Relaxed structures: In8Te2Se3S3

One point defect at a time was put into In8Te2Se3S3: Se-on-S antisite (site 2 of 3); S vacancy (site 3 of 3); H interstitial. The perfect cell has 32 atoms. Its lattice was held, and the atoms relaxed.

In8Te2Se3S3 (Pm), relaxed in r2SCAN+rVV10:
{"group": "Pm", "cell": {"a": 6.967, "b": 4.041, "c": 17.13, "beta": 90.66}, "sites": [["In", "1a", 0.3348, 0, 0.0816], ["In", "1a", 0.3385, 0, 0.9195], ["In", "1a", 0.9922, 0, 0.4213], ["In", "1a", 0.9989, 0, 0.5847], ["In", "1b", 0.5106, 0.5, 0.5836], ["In", "1b", 0.5114, 0.5, 0.4216], ["In", "1b", 0.8184, 0.5, 0.9173], ["In", "1b", 0.827, 0.5, 0.0802], ["S", "1a", 0.6598, 0, 0.853], ["S", "1b", 0.8343, 0.5, 0.3565], ["S", "1b", 0.8397, 0.5, 0.6495], ["Se", "1a", 0.3414, 0, 0.6558], ["Se", "1a", 0.6696, 0, 0.1566], ["Se", "1b", 0.1646, 0.5, 0.1529], ["Te", "1a", 0.3321, 0, 0.3343], ["Te", "1b", 0.1599, 0.5, 0.8317]]}

A neutral Se-on-S antisite (site 2 of 3) in In8Te2Se3S3 (Pm), 32-atom cell, relaxed in r2SCAN+D3(BJ):
32
Lattice="-6.9739 4.0438 0.0411 6.9739 4.0438 -0.0411 0.1024 -4.0438 -17.1599" pbc="T T T"
In 1.332 -2.022 -15.759
In -2.292 0.01 -15.775
In 4.682 -0.01 -15.816
In 1.339 2.022 -15.756
S 2.436 -0.003 -14.667
S -4.538 0.003 -14.626
Te -1.066 -2.022 -14.292
Te -1.048 2.022 -14.274
Se -2.288 0 -11.214
Se -5.755 2.022 -11.244
Se -2.288 4.044 -11.214
S 1.204 2.022 -11.131
In 0.083 0.019 -10.011
In -3.445 2.022 -9.963
In 3.493 2.022 -10.02
In 0.083 4.025 -10.011
In 0.115 0.003 -7.217
In -3.501 2.022 -7.194
In 3.466 2.022 -7.245
In 0.115 4.041 -7.217
S -5.763 2.022 -6.084
S 1.212 2.022 -6.115
Te -2.264 -0.004 -5.716
Te -2.264 4.048 -5.716
Se -4.674 4.044 -2.657
Se 2.3 4.043 -2.698
Se -1.155 2.022 -2.607
Se -1.147 6.066 -2.613
In 1.194 2.022 -1.388
In -2.348 4.049 -1.391
In 4.626 4.039 -1.432
In 1.198 6.066 -1.386

A neutral Se-on-S antisite (site 2 of 3) in In8Te2Se3S3 (Pm), 32-atom cell, relaxed in rVV10:
32
Lattice="-7.1204 4.1273 0.0425 7.1204 4.1273 -0.0425 0.1089 -4.1273 -16.9912" pbc="T T T"
In 1.367 -2.064 -15.567
In -2.35 0.017 -15.576
In 4.77 -0.017 -15.618
In 1.377 2.064 -15.557
S -4.633 0.005 -14.401
S 2.487 -0.005 -14.443
Te -1.09 -2.064 -14.093
Te -1.063 2.064 -14.057
Se -2.333 -0.001 -11.174
Se -5.865 2.064 -11.216
Se -2.333 4.128 -11.174
S 1.233 2.064 -11.097
In 0.094 0.019 -9.954
In 3.563 2.064 -9.961
In 0.094 4.108 -9.954
In -3.515 2.064 -9.899
In 0.122 0.004 -7.107
In -3.581 2.064 -7.083
In 3.529 2.064 -7.138
In 0.122 4.124 -7.107
S 1.237 2.064 -5.98
S -5.884 2.064 -5.95
Te -2.312 4.132 -5.595
Te 4.809 4.122 -5.637
Se 2.352 4.128 -2.758
Se -4.768 4.126 -2.715
Se -1.165 6.191 -2.652
Se -1.175 2.064 -2.644
In 1.231 2.064 -1.417
In -2.399 4.133 -1.405
In 4.722 4.121 -1.448
In 1.233 6.191 -1.41

A neutral Se-on-S antisite (site 2 of 3) in In8Te2Se3S3 (Pm), 32-atom cell, relaxed in r2SCAN+rVV10:
32
Lattice="-6.9664 4.041 0.0401 6.9664 4.041 -0.0401 0.1 -4.041 -17.1299" pbc="T T T"
In 4.67 -0.011 -15.786
In 1.326 -2.021 -15.727
In -2.297 0.011 -15.746
In 1.333 2.021 -15.724
S -4.539 0.003 -14.589
S 2.427 -0.003 -14.629
Te -1.072 -2.021 -14.261
Te -1.053 2.021 -14.239
Se -2.284 -0.001 -11.204
Se -5.746 2.021 -11.236
Se -2.284 4.042 -11.204
S 1.205 2.021 -11.123
In 0.085 0.019 -9.998
In 3.491 2.021 -10.004
In 0.085 4.022 -9.998
In -3.44 2.02 -9.949
In 0.116 0.003 -7.202
In -3.496 2.021 -7.18
In 3.463 2.021 -7.229
In 0.116 4.038 -7.202
S -5.756 2.021 -6.064
S 1.211 2.021 -6.094
Te -2.261 -0.004 -5.698
Te -2.261 4.045 -5.698
Se -4.671 4.041 -2.663
Se 2.295 4.041 -2.703
Se -1.155 2.021 -2.609
Se -1.147 6.062 -2.617
In 1.193 2.021 -1.387
In -2.347 4.046 -1.391
In 4.619 4.036 -1.431
In 1.196 6.062 -1.385

A neutral S vacancy (site 3 of 3) in In8Te2Se3S3 (Pm), 32-atom cell, relaxed in r2SCAN+D3(BJ):
31
Lattice="-6.9739 4.0438 0.0411 6.9739 4.0438 -0.0411 0.1024 -4.0438 -17.1599" pbc="T T T"
In 1.423 -2.049 -15.758
In 4.741 0 -15.779
In 1.423 2.049 -15.758
In -2.825 0 -15.605
S 2.474 0 -14.662
Te -1.04 -1.953 -14.33
Te -1.04 1.953 -14.33
Se -2.314 0 -11.253
Se -2.299 4.044 -11.26
S 1.205 2.026 -11.167
S -5.769 2.018 -11.126
In 0.081 0 -10.068
In 0.079 4.044 -10.055
In -3.483 2.03 -10.003
In 3.49 2.014 -10.044
In 0.113 0 -7.263
In 3.479 2.019 -7.266
In 0.115 4.044 -7.257
In -3.495 2.025 -7.225
S 1.212 2.02 -6.164
S -5.762 2.024 -6.123
Te -2.254 0 -5.742
Te -2.251 4.044 -5.737
Se -4.613 4.044 -2.704
Se 2.349 4.044 -2.665
Se -1.145 2.05 -2.549
Se -1.145 6.037 -2.549
In 1.239 1.983 -1.427
In 4.674 4.044 -1.388
In 1.239 6.105 -1.427
In -2.348 4.044 -1.224

A neutral S vacancy (site 3 of 3) in In8Te2Se3S3 (Pm), 32-atom cell, relaxed in rVV10:
31
Lattice="-7.1204 4.1273 0.0425 7.1204 4.1273 -0.0425 0.1089 -4.1273 -16.9912" pbc="T T T"
In 1.434 -2.051 -15.593
In 4.861 0 -15.573
In 1.434 2.051 -15.593
In -2.95 0 -15.331
S 2.54 0 -14.451
Te -1.049 -1.987 -14.102
Te -1.049 1.987 -14.102
Se 4.766 0 -11.264
Se -2.375 0 -11.208
S -5.89 2.059 -11.088
S 1.23 2.068 -11.131
In 0.083 0 -10.01
In 3.553 2.051 -9.978
In 0.08 4.127 -9.999
In -3.568 2.076 -9.936
In 3.543 2.06 -7.151
In 0.115 0 -7.149
In -3.578 2.068 -7.108
In 0.117 4.127 -7.148
S -5.887 2.065 -5.988
S 1.233 2.062 -6.03
Te -2.304 0 -5.611
Te -2.297 4.127 -5.605
Se -4.67 4.127 -2.758
Se 2.428 4.127 -2.728
Se -1.159 2.097 -2.599
Se -1.159 6.158 -2.599
In 1.28 2.02 -1.492
In 1.28 6.235 -1.492
In 4.8 4.127 -1.402
In -2.363 4.127 -1.172

A neutral S vacancy (site 3 of 3) in In8Te2Se3S3 (Pm), 32-atom cell, relaxed in r2SCAN+rVV10:
31
Lattice="-6.9664 4.041 0.0401 6.9664 4.041 -0.0401 0.1 -4.041 -17.1299" pbc="T T T"
In 4.734 0 -15.75
In 1.419 -2.044 -15.727
In 1.419 2.044 -15.727
In -2.825 0 -15.572
S 2.47 0 -14.622
Te -1.042 -1.952 -14.295
Te -1.042 1.952 -14.295
Se -2.299 4.041 -11.251
Se -2.314 0 -11.242
S 1.204 2.025 -11.159
S -5.763 2.016 -11.119
In 0.08 0 -10.056
In -3.48 2.029 -9.988
In 3.486 2.012 -10.028
In 0.078 4.041 -10.043
In 3.473 2.017 -7.25
In 0.112 0 -7.25
In -3.493 2.024 -7.21
In 0.114 4.041 -7.245
S -5.758 2.022 -6.104
S 1.208 2.019 -6.144
Te -2.253 0 -5.725
Te -2.249 4.041 -5.72
Se -4.608 4.041 -2.705
Se 2.346 4.041 -2.669
Se -1.142 2.049 -2.552
Se -1.142 6.033 -2.552
In 1.238 1.982 -1.424
In 4.669 4.041 -1.388
In 1.238 6.1 -1.424
In -2.343 4.041 -1.221

A neutral H interstitial in In8Te2Se3S3 (Pm), 32-atom cell, spin-polarized, relaxed in r2SCAN+D3(BJ):
33
Lattice="-6.9739 4.0438 0.0411 6.9739 4.0438 -0.0411 0.1024 -4.0438 -17.1599" pbc="T T T"
In 1.365 -2.052 -15.755
In -2.244 0 -15.752
In 4.745 0 -15.806
In 1.365 2.052 -15.755
S 2.466 0 -14.702
S -4.49 0 -14.596
Te -1.011 -2.021 -14.251
Te -1.011 2.021 -14.251
H 3.326 0 -12.525
Se 4.388 0 -11.435
Se -2.301 0 -11.149
S 1.151 2.037 -11.082
S -5.823 2.007 -11.041
In 3.413 2.044 -9.98
In 0.089 0 -9.944
In -3.561 1.999 -9.939
In 0.062 4.044 -9.869
In 3.583 1.961 -7.207
In -3.391 2.083 -7.166
In 0.222 0 -7.146
In 0.42 4.044 -7.077
S 1.374 1.935 -5.982
S -5.6 2.109 -5.941
Te -2.205 0 -5.727
Te -2.059 4.044 -5.695
Se -4.61 4.044 -2.65
Se 2.347 4.044 -2.669
Se -1.105 2.022 -2.596
Se -1.105 6.066 -2.596
In 1.244 2.009 -1.383
In -2.295 4.044 -1.369
In 4.68 4.044 -1.42
In 1.244 6.078 -1.383

A neutral H interstitial in In8Te2Se3S3 (Pm), 32-atom cell, spin-polarized, relaxed in rVV10:
33
Lattice="-7.1204 4.1273 0.0425 7.1204 4.1273 -0.0425 0.1089 -4.1273 -16.9912" pbc="T T T"
In 4.881 0 -15.625
In 1.424 -2.1 -15.541
In -2.275 0 -15.537
In 1.424 2.1 -15.541
S 2.561 0 -14.482
S -4.558 0 -14.351
Te -1.008 -2.066 -14.026
Te -1.008 2.066 -14.026
H 3.534 0 -12.513
Se 4.489 0 -11.281
Se -2.366 0 -11.136
S 1.18 2.061 -11.081
S -5.94 2.066 -11.038
In 0.08 0 -9.906
In -3.676 1.992 -9.856
In 3.445 2.135 -9.898
In 0.057 4.127 -9.879
In 0.2 0 -7.052
In 3.613 2.023 -7.083
In -3.507 2.105 -7.04
In 0.365 4.127 -6.989
S 1.355 1.977 -5.865
S -5.766 2.151 -5.823
Te -2.264 0 -5.589
Te -2.157 4.127 -5.578
Se -4.692 4.127 -2.693
Se 2.408 4.127 -2.718
Se -1.105 2.073 -2.631
Se -1.105 6.181 -2.631
In 4.795 4.127 -1.453
In 1.293 2.052 -1.394
In -2.334 4.127 -1.371
In 1.293 6.203 -1.394

A neutral H interstitial in In8Te2Se3S3 (Pm), 32-atom cell, spin-polarized, relaxed in r2SCAN+rVV10:
33
Lattice="-6.9664 4.041 0.0401 6.9664 4.041 -0.0401 0.1 -4.041 -17.1299" pbc="T T T"
In 4.738 0 -15.778
In 1.36 -2.052 -15.725
In -2.244 0 -15.724
In 1.36 2.052 -15.725
S 2.459 0 -14.669
S -4.487 0 -14.56
Te -1.014 -2.02 -14.218
Te -1.014 2.02 -14.218
H 3.32 0 -12.509
Se 4.385 0 -11.418
Se -2.302 0 -11.138
S 1.147 2.036 -11.072
S -5.819 2.005 -11.032
In 3.407 2.043 -9.962
In 0.087 0 -9.93
In -3.559 1.998 -9.922
In 0.061 4.041 -9.852
In 3.576 1.959 -7.19
In 0.219 0 -7.13
In -3.391 2.082 -7.15
In 0.421 4.041 -7.06
S 1.369 1.932 -5.959
S -5.597 2.109 -5.919
Te -2.206 0 -5.708
Te -2.057 4.041 -5.677
Se -4.603 4.041 -2.658
Se 2.345 4.041 -2.674
Se -1.1 2.02 -2.601
Se -1.1 6.062 -2.601
In 1.246 2.007 -1.383
In -2.29 4.041 -1.371
In 4.676 4.041 -1.421
In 1.246 6.075 -1.383
